Sc2ZrCu (P4/mmm)

Sc2ZrCu was derived from Sc2ZrNi (P4/mmm) by replacing Ni by Cu.

How was it computed?
Our DFT code relaxed the cell in r2SCAN, with our DFT code's soft PAW datasets, plane waves to 500 eV, Gaussian smearing of 0.1 eV. A copy was also relaxed with PBEsol (our DFT code).

Computing times, on virtual CPUs of a shared AMD EPYC server
Method | k-points | One run
r2SCAN (our DFT code) | 11×11×5 | 27 s on 1 CPU
PBEsol (our DFT code) | 11×11×5 | 20 s on 1 CPU
rSCAN (GPAW) | 11×11×5 | not given
HSE06 (our DFT code) | 9×9×4 | 53 s on 2 CPUs
HSE12 (our DFT code) | 9×9×4 | 62 s on 2 CPUs
One run is the wall time to compute the 4-atom cell from scratch, at fixed geometry with those k-points, plus any analysis of its bands, orbitals and charges, which differs between methods.

The plasma energy is the unscreened one, from the bands' slopes on the Fermi surface, which was sampled on a fine grid of its own, and not on the k-mesh. It is not the plasmon's energy, which is shifted by transitions between bands. Among metals that have been measured, Drude fits to optical data mostly come within 10% of such values for simple and noble metals. They are up to about 40% lower for transition metals and their compounds, and lower still for strongly correlated ones. The mean over directions is a root mean square. The resistivity is only the part that phonons cause in a perfect, ordered crystal, by the Boltzmann equation with harmonic phonons and no thermal expansion. In tests, half of 74 compounds measured 1.1 to 2 times r2SCAN's value, or 1.2 to 2.1 times PBEsol's, in part from their defects. A quarter measured more, carbides often several times as much, and a few about a third less than was computed. With a mean free path under about 3 nm a real metal's resistivity begins to saturate. That is left out, and may be why PBEsol puts titanium's and vanadium's about 25% high. Vanadium's is 60% high in r2SCAN, which makes its coupling too strong. The mean over directions is the inverse of the mean conductivity, and is near a polycrystal's value.

Where are the atoms?
Tetragonal, P4/mmm (No. 123), with a = 3.193 Å, c = 8.002 Å
Sc 2g (0, 0, 0.291)
Cu 1d (1/2, 1/2, 1/2)
Zr 1c (1/2, 1/2, 0)

What does the calculation predict?
Property | Method and value
Formation energy (eV/atom) | r2SCAN gives −0.127, PBEsol gives −0.129
Volume per atom (Å³) | r2SCAN gives 20.40, PBEsol gives 19.55
Resistivity from phonons at 300 K (mean over directions), in μΩ cm | r2SCAN gives 49.7, PBEsol gives 40.4
Drude plasma energy (mean over directions), in eV | r2SCAN gives 3.70, PBEsol gives 4.15

It has no band gap in r2SCAN, and the states at the Fermi level are mainly Sc d and Zr d. It has none in HSE06 or HSE12 either. LDA in the program GPAW has no result, as it didn't converge within the allowed steps.

What is known of its stability?
At 0 K, r2SCAN finds no imaginary vibration in a supercell of 128 atoms.